Relaxed structures: GeSb2Te4

In GeSb2Te4, one Ge atom in 4 was replaced by Ga, In or Au. All runs used one cell of 28 atoms, in which the atoms and the lattice relaxed.

GeSb2Te4 (R3m), relaxed in rev-vdW-DF2 (VASP):
{"group": "R3m", "cell": {"a": 4.282, "c": 41.207}, "sites": [["Ge", "3a", 0, 0, 0.4299], ["Sb", "3a", 0, 0, 0.0028], ["Sb", "3a", 0, 0, 0.5721], ["Te", "3a", 0, 0, 0.1311], ["Te", "3a", 0, 0, 0.2884], ["Te", "3a", 0, 0, 0.712], ["Te", "3a", 0, 0, 0.8637]]}

Ga substituting for Ge in GeSb2Te4 (R3m), 1 in 4, relaxed in rev-vdW-DF2 (VASP):
{"group": "R3m", "cell": {"a": 8.528, "c": 41.336}, "sites": [["Ga", "3a", 0, 0, 0.0693], ["Ge", "9b", 0.1672, 0.3344, 0.4033], ["Sb", "3a", 0, 0, 0.4955], ["Sb", "3a", 0, 0, 0.9267], ["Sb", "9b", 0.0001, 0.5, 0.4977], ["Sb", "9b", 0.1671, 0.3342, 0.262], ["Te", "3a", 0, 0, 0.212], ["Te", "3a", 0, 0, 0.3688], ["Te", "3a", 0, 0, 0.6376], ["Te", "3a", 0, 0, 0.7881], ["Te", "9b", 0.0011, 0.5006, 0.2115], ["Te", "9b", 0.0014, 0.5007, 0.6364], ["Te", "9b", 0.0019, 0.501, 0.369], ["Te", "9b", 0.0042, 0.5021, 0.7874]]}

In substituting for Ge in GeSb2Te4 (R3m), 1 in 4, relaxed in rev-vdW-DF2 (VASP):
{"group": "R3m", "cell": {"a": 8.583, "c": 41.333}, "sites": [["Ge", "9b", 0.0028, 0.5014, 0.9302], ["In", "3a", 0, 0, 0.9298], ["Sb", "3a", 0, 0, 0.0721], ["Sb", "3a", 0, 0, 0.5018], ["Sb", "9b", 0.0001, 0.5001, 0.5024], ["Sb", "9b", 0.0003, 0.5001, 0.0721], ["Te", "3a", 0, 0, 0.2116], ["Te", "3a", 0, 0, 0.3639], ["Te", "3a", 0, 0, 0.6309], ["Te", "3a", 0, 0, 0.7884], ["Te", "9b", 0.0011, 0.5005, 0.3639], ["Te", "9b", 0.0011, 0.5006, 0.7883], ["Te", "9b", 0.1667, 0.3334, 0.5449], ["Te", "9b", 0.1731, 0.3462, 0.9654]]}

Au substituting for Ge in GeSb2Te4 (R3m), 1 in 4, relaxed in rev-vdW-DF2 (VASP):
{"group": "R3m", "cell": {"a": 8.517, "c": 40.857}, "sites": [["Au", "3a", 0, 0, 0.9316], ["Ge", "9b", 0.0035, 0.5017, 0.9306], ["Sb", "3a", 0, 0, 0.0734], ["Sb", "3a", 0, 0, 0.5061], ["Sb", "9b", 0.0009, 0.5005, 0.5025], ["Sb", "9b", 0.0016, 0.5008, 0.0703], ["Te", "3a", 0, 0, 0.2123], ["Te", "3a", 0, 0, 0.3601], ["Te", "3a", 0, 0, 0.6319], ["Te", "3a", 0, 0, 0.7872], ["Te", "9b", 0.1678, 0.3357, 0.9642], ["Te", "9b", 0.1682, 0.3364, 0.6956], ["Te", "9b", 0.1686, 0.3372, 0.1217], ["Te", "9b", 0.1719, 0.3439, 0.5477]]}
